Crystal record: NaFeP (P4/nmm)

The starting structure is a calculated one, made by putting other elements into a structure from the Materials Project or the Crystallography Open Database and relaxing it with the learned potential PET-OMat.

The geometry is from PBEsol (our DFT code, 420 eV cutoff) under symmetry constraints. Single-point runs followed with the hybrid HSE06 (our DFT code) and the hybrid HSEsol (our DFT code). Values from the machine-learned potential PET-OMat-S follow a separate relaxation.

Computing times, on virtual CPUs of a shared AMD EPYC server
Method | k-points | One run
PBEsol (our DFT code) | 10×10×6 | 26 s on 1 CPU
r2SCAN (VASP) | 10×10×6 | not given
HLE17 (VASP) | 10×10×6 | not given
HSE06 (our DFT code) | 10×10×6 | 50 s on 6 CPUs
HSEsol (our DFT code) | 10×10×6 | 41 s on 6 CPUs
PET-OMat-S | n/a | under 1 s on 1 CPU
PBEsol+DMFT (w2dynamics) | 10×10×6 | not given
One run is the wall time to compute the 6-atom cell from scratch, at fixed geometry with those k-points, plus any analysis of its bands, orbitals and charges, which differs between methods. DMFT's k-points and times are for primitive cells, which can have fewer atoms, and one run covers its bands and all the iterations of its loop.

The properties listed below are for a state with no moment on Fe. The formation energy's elemental references include orthorhombic P. HSE06 tends to make a metal's bands too wide and its moments too large, so a GGA is often nearer to measurement. HSEsol tends to make a metal's bands too wide and its moments too large, so a GGA is often nearer to measurement. HSEsol is HSE06's screened hybrid on PBEsol in place of PBE. The density of states is a broadened average over interpolated bands, and can be 20% or more from the value at the Fermi level itself.

The crystal is tetragonal (P4/nmm). Its primitive cell in POSCAR format:
NaFeP
1.0
3.7511 0 0
0 3.7511 0
0 0 6.6989
Na P Fe
2 2 2
Direct
0.5 0 0.3509
0 0.5 0.6491
0.5 0 0.8306
0 0.5 0.1694
0 0 0
0.5 0.5 0

Property | Method and value
Formation energy (eV/atom) | PBEsol gives −0.534, PET-OMat-S gives −0.498
Volume per atom (Å³) | PBEsol gives 15.71, PET-OMat-S gives 16.13
Bulk modulus (GPa) | PBEsol gives 55, PET-OMat-S gives 53
Density of states at E_F (states/eV per atom) | PBEsol gives 0.40, HSE06 gives 0.23, HSEsol gives 0.23
Shear modulus (GPa) | PBEsol gives 42, PET-OMat-S gives 38
Debye temperature from elasticity (K) | PBEsol gives 434, PET-OMat-S gives 413

It has no band gap in PBEsol, and the states at the Fermi level are mainly Fe d. It has none in HSE06 or HSEsol either. The hybrid HSE06 in the program VASP has no result, as it failed a test of convergence. Dynamical mean-field theory (PBEsol+DMFT in w2dynamics; U = 6.6 eV and J = 0.82 eV on Fe d; a static U of 2 eV on P p) describes the paramagnet at 600 K. Such results depend on U and J, and some true Mott insulators stay metals. The paramagnet is a Fermi liquid. It has a mass enhancement of 1.4 and no large unscreened d moment.

At 0 K, PBEsol finds no imaginary vibration at the zone centre.